Relaxed structures: SrScCuSeTe2

Films of SrScCuSeTe2 with (110) faces were cut to different thicknesses. Each has the bulk's composition, and bare surfaces. Indices refer to the conventional cell of the ordered crystal (Cmcm). The in-plane lattice was held at the bulk's, and all atoms relaxed.

SrScCuSeTe2 (Cmcm), relaxed in r2SCAN:
{"group": "Cmcm", "cell": {"a": 4.185, "b": 14.225, "c": 10.481}, "sites": [["Cu", "4c", 0, 0.4756, 0.25], ["Sc", "4a", 0, 0, 0], ["Se", "4c", 0, 0.0677, 0.25], ["Sr", "4c", 0, 0.2661, 0.75], ["Te", "8f", 0, 0.3611, 0.0568]]}

SrScCuSeTe2 (Cmcm), relaxed in r2SCAN+D3(BJ)-ATM+SOC:
{"group": "Cmcm", "cell": {"a": 4.162, "b": 14.126, "c": 10.421}, "sites": [["Cu", "4c", 0, 0.4756, 0.25], ["Sc", "4a", 0, 0, 0], ["Se", "4c", 0, 0.0683, 0.25], ["Sr", "4c", 0, 0.2655, 0.75], ["Te", "8f", 0, 0.3603, 0.0565]]}

The (110) surface of SrScCuSeTe2 (Cmcm), 4.0 Å film, relaxed in HSE06:
12
Lattice="10.4582 0 0 0 7.4019 0 0 0 16.7615" pbc="T T F"
Te 0.361 6.234 6.833
Te 4.868 6.234 6.833
Cu 2.615 7.312 7.135
Se 7.844 0.844 7.927
Sr 7.844 5.242 8.047
Sc 0 1.183 8.381
Sc 5.229 1.183 8.381
Sr 2.615 4.526 8.714
Se 2.615 1.523 8.835
Cu 7.844 2.456 9.627
Te 5.59 3.534 9.928
Te 10.097 3.534 9.928

The (110) surface of SrScCuSeTe2 (Cmcm), 4.0 Å film, relaxed in PBEsol:
12
Lattice="10.3187 0 0 0 7.291 0 0 0 16.7615" pbc="T T F"
Te 0.4 6.105 6.847
Te 4.76 6.105 6.847
Cu 2.58 7.195 7.341
Se 7.739 0.884 7.729
Sr 7.739 5.193 7.989
Sc 0 1.165 8.381
Sc 5.159 1.165 8.381
Sr 2.58 4.429 8.773
Se 2.58 1.447 9.033
Cu 7.739 2.427 9.42
Te 5.559 3.517 9.914
Te 9.919 3.517 9.914

The (110) surface of SrScCuSeTe2 (Cmcm), 4.0 Å film, relaxed in r2SCAN:
12
Lattice="10.4815 0 0 0 7.4133 0 0 0 16.7615" pbc="T T F"
Te 0.394 6.237 6.828
Te 4.846 6.237 6.828
Cu 2.62 7.292 7.26
Se 7.861 0.862 7.866
Sr 7.861 5.27 8.009
Sc 0 1.185 8.381
Sc 5.241 1.185 8.381
Sr 2.62 4.513 8.753
Se 2.62 1.507 8.895
Cu 7.861 2.491 9.501
Te 5.635 3.546 9.933
Te 10.087 3.546 9.933

The (110) surface of SrScCuSeTe2 (Cmcm), 4.0 Å film, relaxed in r2SCAN+D3(BJ)-ATM+SOC:
12
Lattice="10.4199 0 0 0 7.3626 0 0 0 16.7615" pbc="T T F"
Te 0.391 6.183 6.815
Te 4.819 6.183 6.815
Cu 2.605 7.251 7.264
Se 7.815 0.88 7.823
Sr 7.815 5.23 7.992
Sc 0 1.177 8.381
Sc 5.21 1.177 8.381
Sr 2.605 4.486 8.769
Se 2.605 1.473 8.939
Cu 7.815 2.465 9.497
Te 5.601 3.533 9.947
Te 10.029 3.533 9.947

The (110) surface of SrScCuSeTe2 (Cmcm), 7.9 Å film, relaxed in HSE06:
24
Lattice="10.4582 0 0 0 7.4019 0 0 0 20.7145" pbc="T T F"
Te 0.387 6.269 6.7
Te 4.842 6.269 6.7
Cu 2.615 7.378 6.898
Sr 7.844 5.242 7.397
Se 2.615 2.031 8.048
Sc 0.09 0.947 8.558
Sc 5.139 0.947 8.558
Se 7.844 0.427 8.737
Sr 2.615 4.892 9.15
Te 5.812 3.696 9.589
Te 9.876 3.696 9.589
Cu 2.615 1.304 10.334
Cu 7.844 2.246 10.381
Te 0.583 7.255 11.125
Te 4.647 7.255 11.125
Sr 7.844 6.059 11.564
Se 2.615 3.123 11.977
Sc 5.319 2.602 12.156
Sc 10.369 2.602 12.156
Se 7.844 1.518 12.666
Sr 2.615 5.709 13.317
Cu 7.844 3.573 13.817
Te 5.616 4.682 14.014
Te 10.071 4.682 14.014

The (110) surface of SrScCuSeTe2 (Cmcm), 7.9 Å film, relaxed in PBEsol:
24
Lattice="10.3187 0 0 0 7.291 0 0 0 20.7145" pbc="T T F"
Te 0.43 6.106 6.786
Te 4.729 6.106 6.786
Cu 2.58 7.271 7.097
Sr 7.739 5.165 7.403
Se 2.58 2.07 8.057
Sc 0.104 0.942 8.581
Sc 5.055 0.942 8.581
Se 7.739 0.448 8.729
Sr 2.58 4.843 9.27
Te 5.77 3.666 9.601
Te 9.708 3.666 9.601
Cu 2.58 1.308 10.298
Cu 7.739 2.188 10.416
Te 0.61 7.122 11.114
Te 4.549 7.122 11.114
Sr 7.739 5.944 11.444
Se 2.58 3.048 11.986
Sc 5.263 2.554 12.134
Sc 10.215 2.554 12.134
Se 7.739 1.426 12.657
Sr 2.58 5.622 13.312
Cu 7.739 3.516 13.618
Te 5.589 4.681 13.929
Te 9.889 4.681 13.929

The (110) surface of SrScCuSeTe2 (Cmcm), 7.9 Å film, relaxed in r2SCAN:
24
Lattice="10.4815 0 0 0 7.4133 0 0 0 20.7145" pbc="T T F"
Te 0.415 6.283 6.692
Te 4.826 6.283 6.692
Cu 2.62 7.379 7.008
Sr 7.861 5.272 7.382
Se 2.62 2.038 8.066
Sc 0.098 0.948 8.566
Sc 5.143 0.948 8.566
Se 7.861 0.433 8.755
Sr 2.62 4.898 9.178
Te 5.85 3.705 9.585
Te 9.872 3.705 9.585
Cu 2.62 1.298 10.33
Cu 7.861 2.257 10.384
Te 0.609 7.263 11.129
Te 4.631 7.263 11.129
Sr 7.861 6.07 11.537
Se 2.62 3.122 11.959
Sc 5.339 2.607 12.149
Sc 10.384 2.607 12.149
Se 7.861 1.517 12.649
Sr 2.62 5.696 13.332
Cu 7.861 3.589 13.706
Te 5.656 4.685 14.022
Te 10.067 4.685 14.022

The (110) surface of SrScCuSeTe2 (Cmcm), 7.9 Å film, relaxed in r2SCAN+D3(BJ)-ATM+SOC:
24
Lattice="10.4199 0 0 0 7.3626 0 0 0 20.7145" pbc="T T F"
Te 0.414 6.223 6.701
Te 4.796 6.223 6.701
Cu 2.605 7.336 7.022
Sr 7.815 5.216 7.383
Se 2.605 2.05 8.059
Sc 0.096 0.948 8.562
Sc 5.114 0.948 8.562
Se 7.815 0.433 8.747
Sr 2.605 4.882 9.204
Te 5.815 3.689 9.598
Te 9.815 3.689 9.598
Cu 2.605 1.298 10.318
Cu 7.815 2.233 10.396
Te 0.605 7.204 11.117
Te 4.605 7.204 11.117
Sr 7.815 6.011 11.511
Se 2.605 3.097 11.968
Sc 5.306 2.582 12.153
Sc 10.324 2.582 12.153
Se 7.815 1.481 12.656
Sr 2.605 5.677 13.332
Cu 7.815 3.557 13.693
Te 5.624 4.67 14.013
Te 10.006 4.67 14.013

The (110) surface of SrScCuSeTe2 (Cmcm), 11.9 Å film, relaxed in HSE06:
36
Lattice="10.4582 0 0 0 7.4019 0 0 0 24.6675" pbc="T T F"
Te 0.378 6.284 6.665
Te 4.851 6.284 6.665
Cu 2.615 7.396 6.867
Sr 7.844 5.178 7.402
Se 2.615 2.054 8.037
Sc 0.091 1.004 8.488
Sc 5.138 1.004 8.488
Se 7.844 0.471 8.627
Sr 2.615 4.937 9.083
Te 5.788 3.653 9.687
Te 9.9 3.653 9.687
Cu 2.615 1.408 10.383
Cu 7.844 2.188 10.396
Te 0.609 7.226 10.977
Te 4.62 7.226 10.977
Sr 7.844 6.084 11.245
Se 2.615 3.294 11.969
Sc 0 2.366 12.334
Sc 5.229 2.366 12.334
Se 7.844 1.439 12.698
Sr 2.615 6.05 13.422
Te 5.838 4.908 13.691
Te 9.849 4.908 13.691
Cu 2.615 2.544 14.272
Cu 7.844 3.325 14.285
Te 0.559 1.079 14.98
Te 4.67 1.079 14.98
Sr 7.844 7.197 15.584
Se 2.615 4.261 16.041
Sc 5.32 3.729 16.18
Sc 10.367 3.729 16.18
Se 7.844 2.678 16.63
Sr 2.615 6.956 17.266
Cu 7.844 4.738 17.8
Te 5.607 5.85 18.003
Te 10.08 5.85 18.003

The (110) surface of SrScCuSeTe2 (Cmcm), 11.9 Å film, relaxed in PBEsol:
36
Lattice="10.3187 0 0 0 7.291 0 0 0 24.6675" pbc="T T F"
Te 0.409 6.141 6.767
Te 4.75 6.141 6.767
Cu 2.58 7.287 7.074
Sr 7.739 5.098 7.459
Se 2.58 2.066 8.106
Sc 0.101 0.996 8.551
Sc 5.058 0.996 8.551
Se 7.739 0.492 8.663
Sr 2.58 4.883 9.2
Te 5.734 3.631 9.728
Te 9.744 3.631 9.728
Cu 2.58 1.394 10.413
Cu 7.739 2.146 10.439
Te 0.625 7.093 11.01
Te 4.535 7.093 11.01
Sr 7.739 5.996 11.229
Se 2.58 3.256 11.968
Sc 0 2.331 12.334
Sc 5.159 2.331 12.334
Se 7.739 1.405 12.699
Sr 2.58 5.956 13.439
Te 5.784 4.86 13.658
Te 9.694 4.86 13.658
Cu 2.58 2.515 14.228
Cu 7.739 3.267 14.255
Te 0.575 1.031 14.94
Te 4.584 1.031 14.94
Sr 7.739 7.069 15.467
Se 2.58 4.17 16.005
Sc 5.26 3.665 16.116
Sc 10.218 3.665 16.116
Se 7.739 2.595 16.561
Sr 2.58 6.855 17.208
Cu 7.739 4.665 17.594
Te 5.568 5.811 17.901
Te 9.91 5.811 17.901

The (110) surface of SrScCuSeTe2 (Cmcm), 11.9 Å film, relaxed in r2SCAN:
36
Lattice="10.4815 0 0 0 7.4133 0 0 0 24.6675" pbc="T T F"
Te 0.406 6.305 6.655
Te 4.834 6.305 6.655
Cu 2.62 7.403 6.973
Sr 7.861 5.21 7.393
Se 2.62 2.059 8.067
Sc 0.096 1.01 8.492
Sc 5.145 1.01 8.492
Se 7.861 0.482 8.649
Sr 2.62 4.94 9.11
Te 5.826 3.665 9.686
Te 9.896 3.665 9.686
Cu 2.62 1.405 10.398
Cu 7.861 2.201 10.407
Te 0.63 7.24 10.976
Te 4.611 7.24 10.976
Sr 7.861 6.1 11.242
Se 2.62 3.284 11.975
Sc 0 2.37 12.334
Sc 5.241 2.37 12.334
Se 7.861 1.455 12.692
Sr 2.62 6.053 13.425
Te 5.87 4.913 13.692
Te 9.852 4.913 13.692
Cu 2.62 2.538 14.261
Cu 7.861 3.335 14.269
Te 0.586 1.075 14.982
Te 4.655 1.075 14.982
Sr 7.861 7.213 15.557
Se 2.62 4.258 16.018
Sc 5.337 3.729 16.175
Sc 10.386 3.729 16.175
Se 7.861 2.681 16.6
Sr 2.62 6.943 17.275
Cu 7.861 4.75 17.695
Te 5.647 5.848 18.012
Te 10.075 5.848 18.012

The (110) surface of SrScCuSeTe2 (Cmcm), 11.9 Å film, relaxed in r2SCAN+D3(BJ)-ATM+SOC:
36
Lattice="10.4199 0 0 0 7.3626 0 0 0 24.6675" pbc="T T F"
Te 0.404 6.242 6.675
Te 4.806 6.242 6.675
Cu 2.605 7.355 6.994
Sr 7.815 5.15 7.407
Se 2.605 2.061 8.076
Sc 0.094 1.005 8.503
Sc 5.116 1.005 8.503
Se 7.815 0.479 8.654
Sr 2.605 4.919 9.141
Te 5.789 3.649 9.701
Te 9.84 3.649 9.701
Cu 2.605 1.401 10.404
Cu 7.815 2.183 10.419
Te 0.625 7.182 10.982
Te 4.585 7.182 10.982
Sr 7.815 6.047 11.241
Se 2.605 3.276 11.973
Sc 0 2.354 12.334
Sc 5.21 2.354 12.334
Se 7.815 1.432 12.695
Sr 2.605 6.023 13.427
Te 5.835 4.888 13.686
Te 9.795 4.888 13.686
Cu 2.605 2.524 14.248
Cu 7.815 3.307 14.263
Te 0.579 1.058 14.966
Te 4.63 1.058 14.966
Sr 7.815 7.151 15.527
Se 2.605 4.229 16.013
Sc 5.303 3.702 16.165
Sc 10.326 3.702 16.165
Se 7.815 2.646 16.592
Sr 2.605 6.92 17.26
Cu 7.815 4.714 17.673
Te 5.614 5.828 17.992
Te 10.016 5.828 17.992
